Sr2Sn2Se3Te3 (Cm)

This crystal was modelled from Ca2Ge2Se3Te3 (Cm; itself made from Bi2Se3 by substitution) by replacing Ge by Sn, then replacing Ca by Sr.

PBEsol: plane-wave DFT (GPAW), gave the structure
MACE-MPA-0: machine-learned potential, relaxed for itself

Computing times, on virtual CPUs of a shared server
Method | k-points | One run
PBEsol (GPAW) | 6×4×6 | 2.9 min on 8 CPUs
MACE-MPA-0 | n/a | under 1 s on 1 CPU
One run is the wall time to compute the 10-atom cell from scratch, at fixed geometry with those k-points, plus any analysis of its bands, orbitals and charges, which differs between methods.

The density of states is a broadened average over interpolated bands, and can be 20% or more from the value at the Fermi level itself.

The crystal is monoclinic (Cm). Its primitive cell in JSON:
{"lattice_angstrom": [[0.0, 5.2364, 0.0], [0.2194, 0.0, 7.4897], [8.0251, -2.6182, 1.2486]], "species": ["Sr", "Sr", "Sn", "Sn", "Se", "Se", "Se", "Te", "Te", "Te"], "fractional": [[0.8735, 0.4131, 0.747], [0.1187, 0.56, 0.2374], [0.5955, 0.112, 0.1911], [0.403, 0.9165, 0.806], [0.3035, 0.2837, 0.607], [0.1754, 0.1466, 0.3508], [0.8342, 0.8429, 0.6683], [0.0054, 0.0037, 0.0109], [0.4963, 0.5049, 0.9925], [0.6945, 0.7166, 0.3889]]}

Property | Method and value
Formation energy (eV/atom) | PBEsol gives −0.776, MACE-MPA-0 gives −0.818
Volume per atom (Å³) | PBEsol gives 31.33, MACE-MPA-0 gives 33.45
Density of states at E_F (states/eV per atom) | PBEsol gives 0.19

It has no band gap in PBEsol, and the states at the Fermi level are mainly Se p, Te p and Sn p. Local-orbital PBE in the program CP2K has no result, as it relaxes the parent to another structure.

At 0 K, MACE-MPA-0 finds it unstable, with imaginary vibration at the zone centre (down to 36i cm⁻¹).